Computed properties of ScPd2Si2 (I4/mmm)

This crystal was derived from EuNi2Si2 (I4/mmm) by replacing Eu by Sc, then replacing Ni by Pd.

Method
We optimised the atoms and lattice with plane-wave r2SCAN in our DFT code, keeping the symmetry. We then ran RPA@r2SCAN (VASP) on the result. For comparison we relaxed it with the hybrid HSE06 (our DFT code) and PBEsol (our DFT code).

Computing times, on virtual CPUs of a shared AMD EPYC server
Method | k-points | One run
r2SCAN (our DFT code) | 10×10×10 | 47 s on 1 CPU
PBEsol (our DFT code) | 10×10×10 | 34 s on 1 CPU
r2SCAN (our DFT code, second run) | 10×10×10 | 34 s on 1 CPU
HSE06 (our DFT code) | 8×8×8 | 82 s on 4 CPUs
HISS (our DFT code) | 8×8×8 | 82 s on 4 CPUs
RPA@r2SCAN (VASP) | n/a | not given
One run is the wall time to compute the 5-atom cell from scratch, at fixed geometry with those k-points, plus any analysis of its bands, orbitals and charges, which differs between methods. The RPA's time for a cell covers about twenty starts of its program, on the primitive cell and several k-meshes, which count as one run.

The RPA's numerical error is about 5 meV per atom in a crystal with a clear gap and 15 in one without, or at times three times that, so it doesn't resolve smaller differences. HSE06 tends to make a metal's bands too wide and its moments too large, so a GGA is often nearer to measurement. The density of states is a broadened average over interpolated bands, and can be 20% or more from the value at the Fermi level itself.

Structure
The crystal is tetragonal (I4/mmm). Its primitive cell in JSON:
{"lattice_angstrom": [[-3.9903, 0.0, 0.0], [0.0, 3.9903, 0.0], [-1.9951, -1.9951, -5.0238]], "species": ["Si", "Si", "Pd", "Pd", "Sc"], "fractional": [[0.3876, 0.6124, 0.2248], [0.6124, 0.3876, 0.7752], [0.25, 0.25, 0.5], [0.75, 0.75, 0.5], [0.0, 0.0, 0.0]]}

Stability
At 0 K, r2SCAN finds no imaginary vibration at the zone centre.

Properties
Property | r2SCAN | HSE06 | PBEsol | RPA@r2SCAN
Formation energy (eV/atom) | −0.858 | −0.947 | −0.894 | −0.779
Volume per atom (Å³) | 16.00 | 15.94 | 15.72 | n/a
Bulk modulus (GPa) | n/a | 145 | 150 | n/a
Density of states at E_F (states/eV per atom) | 0.52 | 0.43 | 0.56 | n/a
Shear modulus (GPa) | n/a | n/a | 44 | n/a
Debye temperature from elasticity (K) | n/a | n/a | 347 | n/a

It has no band gap in r2SCAN, and the states at the Fermi level are mainly Sc d, Pd d and Si p. It has none in HSE06 or HISS either.